Relaxed structures: Mn2NiSSe2

In Mn2NiSSe2, every Ni atom was replaced by Fe, Cu or Pd. Each began in the structure of Mn2NiSSe2, and the atoms and the lattice relaxed within its symmetry.

Mn2PdSSe2 (P3m1), held on the lattice of Mn2NiSSe2, spin-polarized, relaxed in PBEsol (Quantum ESPRESSO):
{"group": "P3m1", "cell": {"a": 3.578, "c": 8.641}, "sites": [["Mn", "1a", 0, 0, 0.0021], ["Mn", "1b", "1/3", "2/3", 0.3574], ["Pd", "1c", "2/3", "1/3", 0.6415], ["S", "1a", 0, 0, 0.4902], ["Se", "1b", "1/3", "2/3", 0.8366], ["Se", "1c", "2/3", "1/3", 0.1721]]}
